Relaxed structures: Pb2ZrTiO6

Biaxial strain was applied to Pb2ZrTiO6 in the (001) plane. Positive strain is tensile. Indices refer to the conventional cell of the ordered crystal (Amm2). On the tetragonal axes of the simpler crystal in which Ti and Zr aren't told apart, (001) is of the type {001}. The atoms and the rest of the lattice relaxed, so that the only stress is the imposed one.

Pb2ZrTiO6 (Amm2), -0.75% biaxial strain in the (001) plane, relaxed in PBE (Quantum ESPRESSO) (doubtful):
{"group": "Amm2", "cell": {"a": 3.983, "b": 7.946, "c": 9.217}, "sites": [["O", "2a", 0, 0, 0.4996], ["O", "2a", 0, 0, 0.9798], ["O", "2b", 0.5, 0, 0.2468], ["O", "2b", 0.5, 0, 0.7402], ["O", "4e", 0.5, 0.239, 0.493], ["Pb", "4d", 0, 0.2321, 0.3249], ["Ti", "2b", 0.5, 0, 0.5511], ["Zr", "2b", 0.5, 0, 0.037]]}

Pb2ZrTiO6 (Amm2), -1.5% biaxial strain in the (001) plane, relaxed in PBE (Quantum ESPRESSO) (doubtful):
{"group": "Amm2", "cell": {"a": 3.953, "b": 7.886, "c": 9.473}, "sites": [["O", "2a", 0, 0, 0.4977], ["O", "2a", 0, 0, 0.9802], ["O", "2b", 0.5, 0, 0.2457], ["O", "2b", 0.5, 0, 0.7344], ["O", "4e", 0.5, 0.24, 0.4916], ["Pb", "4d", 0, 0.2346, 0.3278], ["Ti", "2b", 0.5, 0, 0.5509], ["Zr", "2b", 0.5, 0, 0.0424]]}

Pb2ZrTiO6 (Amm2), -2.25% biaxial strain in the (001) plane, relaxed in PBE (Quantum ESPRESSO) (doubtful):
{"group": "Amm2", "cell": {"a": 3.923, "b": 7.826, "c": 9.707}, "sites": [["O", "2a", 0, 0, 0.4959], ["O", "2a", 0, 0, 0.9811], ["O", "2b", 0.5, 0, 0.2451], ["O", "2b", 0.5, 0, 0.7292], ["O", "4e", 0.5, 0.241, 0.4906], ["Pb", "4d", 0, 0.2366, 0.3301], ["Ti", "2b", 0.5, 0, 0.5504], ["Zr", "2b", 0.5, 0, 0.0469]]}

Pb2ZrTiO6 (Amm2), -2.25% biaxial strain in the (001) plane, other dimensions held, relaxed in PBE (Quantum ESPRESSO) (doubtful):
{"group": "Amm2", "cell": {"a": 3.923, "b": 7.826, "c": 8.987}, "sites": [["O", "2a", 0, 0, 0.5014], ["O", "2a", 0, 0, 0.9785], ["O", "2b", 0.5, 0, 0.2539], ["O", "2b", 0.5, 0, 0.7463], ["O", "4e", 0.5, 0.2394, 0.4937], ["Pb", "4d", 0, 0.2345, 0.3175], ["Ti", "2b", 0.5, 0, 0.5505], ["Zr", "2b", 0.5, 0, 0.0373]]}
